Relaxed structures: MoS2

Hydrostatic pressure was applied to MoS2. The atoms and the lattice relaxed at each pressure.

MoS2 (R3m), at 4 GPa, relaxed in PBE+D3(BJ) (VASP):
{"group": "R3m", "cell": {"a": 3.122, "c": 17.213}, "sites": [["Mo", "3a", 0, 0, 0.0003], ["S", "3a", 0, 0, 0.576], ["S", "3a", 0, 0, 0.7577]]}

MoS2 (R3m), at 6 GPa, relaxed in PBE+D3(BJ) (VASP):
{"group": "R3m", "cell": {"a": 3.109, "c": 16.983}, "sites": [["Mo", "3a", 0, 0, 0.9997], ["S", "3a", 0, 0, 0.2411], ["S", "3a", 0, 0, 0.4252]]}
